Relaxed structures: Sr2PtCu

Biaxial strain was applied to Sr2PtCu in the (0001) plane. Positive strain is tensile. Indices refer to the conventional cell of the ordered crystal (P63/mmc). The atoms and the rest of the lattice relaxed, so that the only stress is the imposed one.

Sr2PtCu (P63/mmc), relaxed in r2SCAN:
{"group": "P6_3/mmc", "cell": {"a": 4.363, "c": 15.597}, "sites": [["Cu", "2c", "1/3", "2/3", 0.25], ["Pt", "2b", 0, 0, 0.25], ["Sr", "4f", "1/3", "2/3", 0.6261]]}

Sr2PtCu (P63/mmc), relaxed in PBEsol:
{"group": "P6_3/mmc", "cell": {"a": 4.33, "c": 15.288}, "sites": [["Cu", "2c", "1/3", "2/3", 0.25], ["Pt", "2b", 0, 0, 0.25], ["Sr", "4f", "1/3", "2/3", 0.6256]]}

Sr2PtCu (P63/mmc), relaxed in r2SCAN+SOC:
{"group": "P6_3/mmc", "cell": {"a": 4.355, "c": 15.636}, "sites": [["Cu", "2c", "1/3", "2/3", 0.25], ["Pt", "2b", 0, 0, 0.25], ["Sr", "4f", "1/3", "2/3", 0.6262]]}

Sr2PtCu (P63/mmc), relaxed in HSE06:
{"group": "P6_3/mmc", "cell": {"a": 4.422, "c": 15.469}, "sites": [["Cu", "2c", "1/3", "2/3", 0.25], ["Pt", "2b", 0, 0, 0.25], ["Sr", "4f", "1/3", "2/3", 0.6269]]}

Sr2PtCu (P63/mmc), -3% biaxial strain in the (0001) plane, relaxed in r2SCAN:
{"group": "P6_3/mmc", "cell": {"a": 4.232, "c": 15.864}, "sites": [["Cu", "2c", "1/3", "2/3", 0.25], ["Pt", "2b", 0, 0, 0.25], ["Sr", "4f", "1/3", "2/3", 0.6234]]}

Sr2PtCu (P63/mmc), -3% biaxial strain in the (0001) plane, relaxed in PBEsol:
{"group": "P6_3/mmc", "cell": {"a": 4.2, "c": 15.556}, "sites": [["Cu", "2c", "1/3", "2/3", 0.25], ["Pt", "2b", 0, 0, 0.25], ["Sr", "4f", "1/3", "2/3", 0.6229]]}

Sr2PtCu (P63/mmc), -3% biaxial strain in the (0001) plane, relaxed in r2SCAN+SOC:
{"group": "P6_3/mmc", "cell": {"a": 4.225, "c": 15.903}, "sites": [["Cu", "2c", "1/3", "2/3", 0.25], ["Pt", "2b", 0, 0, 0.25], ["Sr", "4f", "1/3", "2/3", 0.6236]]}

Sr2PtCu (P63/mmc), -3% biaxial strain in the (0001) plane, relaxed in HSE06:
{"group": "P6_3/mmc", "cell": {"a": 4.289, "c": 15.768}, "sites": [["Cu", "2c", "1/3", "2/3", 0.25], ["Pt", "2b", 0, 0, 0.25], ["Sr", "4f", "1/3", "2/3", 0.624]]}

Sr2PtCu (P63/mmc), -1.5% biaxial strain in the (0001) plane, relaxed in r2SCAN:
{"group": "P6_3/mmc", "cell": {"a": 4.298, "c": 15.729}, "sites": [["Cu", "2c", "1/3", "2/3", 0.25], ["Pt", "2b", 0, 0, 0.25], ["Sr", "4f", "1/3", "2/3", 0.6248]]}

Sr2PtCu (P63/mmc), -1.5% biaxial strain in the (0001) plane, relaxed in PBEsol:
{"group": "P6_3/mmc", "cell": {"a": 4.265, "c": 15.425}, "sites": [["Cu", "2c", "1/3", "2/3", 0.25], ["Pt", "2b", 0, 0, 0.25], ["Sr", "4f", "1/3", "2/3", 0.6243]]}

Sr2PtCu (P63/mmc), -1.5% biaxial strain in the (0001) plane, relaxed in r2SCAN+SOC:
{"group": "P6_3/mmc", "cell": {"a": 4.29, "c": 15.764}, "sites": [["Cu", "2c", "1/3", "2/3", 0.25], ["Pt", "2b", 0, 0, 0.25], ["Sr", "4f", "1/3", "2/3", 0.6249]]}

Sr2PtCu (P63/mmc), -1.5% biaxial strain in the (0001) plane, relaxed in HSE06:
{"group": "P6_3/mmc", "cell": {"a": 4.355, "c": 15.652}, "sites": [["Cu", "2c", "1/3", "2/3", 0.25], ["Pt", "2b", 0, 0, 0.25], ["Sr", "4f", "1/3", "2/3", 0.6255]]}

Sr2PtCu (P63/mmc), +1.5% biaxial strain in the (0001) plane, relaxed in r2SCAN:
{"group": "P6_3/mmc", "cell": {"a": 4.429, "c": 15.506}, "sites": [["Cu", "2c", "1/3", "2/3", 0.25], ["Pt", "2b", 0, 0, 0.25], ["Sr", "4f", "1/3", "2/3", 0.6274]]}

Sr2PtCu (P63/mmc), +1.5% biaxial strain in the (0001) plane, relaxed in PBEsol:
{"group": "P6_3/mmc", "cell": {"a": 4.395, "c": 15.146}, "sites": [["Cu", "2c", "1/3", "2/3", 0.25], ["Pt", "2b", 0, 0, 0.25], ["Sr", "4f", "1/3", "2/3", 0.6266]]}

Sr2PtCu (P63/mmc), +1.5% biaxial strain in the (0001) plane, relaxed in r2SCAN+SOC:
{"group": "P6_3/mmc", "cell": {"a": 4.421, "c": 15.539}, "sites": [["Cu", "2c", "1/3", "2/3", 0.25], ["Pt", "2b", 0, 0, 0.25], ["Sr", "4f", "1/3", "2/3", 0.6274]]}

Sr2PtCu (P63/mmc), +1.5% biaxial strain in the (0001) plane, relaxed in HSE06:
{"group": "P6_3/mmc", "cell": {"a": 4.488, "c": 15.337}, "sites": [["Cu", "2c", "1/3", "2/3", 0.25], ["Pt", "2b", 0, 0, 0.25], ["Sr", "4f", "1/3", "2/3", 0.6281]]}

Sr2PtCu (P63/mmc), +3% biaxial strain in the (0001) plane, relaxed in r2SCAN (doubtful):
{"group": "P6_3/mmc", "cell": {"a": 4.494, "c": 15.384}, "sites": [["Cu", "2c", "1/3", "2/3", 0.25], ["Pt", "2b", 0, 0, 0.25], ["Sr", "4f", "1/3", "2/3", 0.6283]]}

Sr2PtCu (P63/mmc), +3% biaxial strain in the (0001) plane, relaxed in PBEsol:
{"group": "P6_3/mmc", "cell": {"a": 4.46, "c": 14.977}, "sites": [["Cu", "2c", "1/3", "2/3", 0.25], ["Pt", "2b", 0, 0, 0.25], ["Sr", "4f", "1/3", "2/3", 0.6274]]}

Sr2PtCu (P63/mmc), +3% biaxial strain in the (0001) plane, relaxed in r2SCAN+SOC:
{"group": "P6_3/mmc", "cell": {"a": 4.486, "c": 15.42}, "sites": [["Cu", "2c", "1/3", "2/3", 0.25], ["Pt", "2b", 0, 0, 0.25], ["Sr", "4f", "1/3", "2/3", 0.6284]]}

Sr2PtCu (P63/mmc), +3% biaxial strain in the (0001) plane, relaxed in HSE06:
{"group": "P6_3/mmc", "cell": {"a": 4.554, "c": 15.2}, "sites": [["Cu", "2c", "1/3", "2/3", 0.25], ["Pt", "2b", 0, 0, 0.25], ["Sr", "4f", "1/3", "2/3", 0.629]]}

Sr2PtCu (P63/mmc), +3% biaxial strain in the (0001) plane, other dimensions held, relaxed in r2SCAN:
{"group": "P6_3/mmc", "cell": {"a": 4.494, "c": 15.61}, "sites": [["Cu", "2c", "1/3", "2/3", 0.25], ["Pt", "2b", 0, 0, 0.25], ["Sr", "4f", "1/3", "2/3", 0.6296]]}

Sr2PtCu (P63/mmc), +3% biaxial strain in the (0001) plane, other dimensions held, relaxed in PBEsol:
{"group": "P6_3/mmc", "cell": {"a": 4.46, "c": 15.292}, "sites": [["Cu", "2c", "1/3", "2/3", 0.25], ["Pt", "2b", 0, 0, 0.25], ["Sr", "4f", "1/3", "2/3", 0.6293]]}

Sr2PtCu (P63/mmc), +3% biaxial strain in the (0001) plane, other dimensions held, relaxed in r2SCAN+SOC:
{"group": "P6_3/mmc", "cell": {"a": 4.486, "c": 15.644}, "sites": [["Cu", "2c", "1/3", "2/3", 0.25], ["Pt", "2b", 0, 0, 0.25], ["Sr", "4f", "1/3", "2/3", 0.6297]]}

Sr2PtCu (P63/mmc), +3% biaxial strain in the (0001) plane, other dimensions held, relaxed in HSE06:
{"group": "P6_3/mmc", "cell": {"a": 4.554, "c": 15.481}, "sites": [["Cu", "2c", "1/3", "2/3", 0.25], ["Pt", "2b", 0, 0, 0.25], ["Sr", "4f", "1/3", "2/3", 0.6306]]}
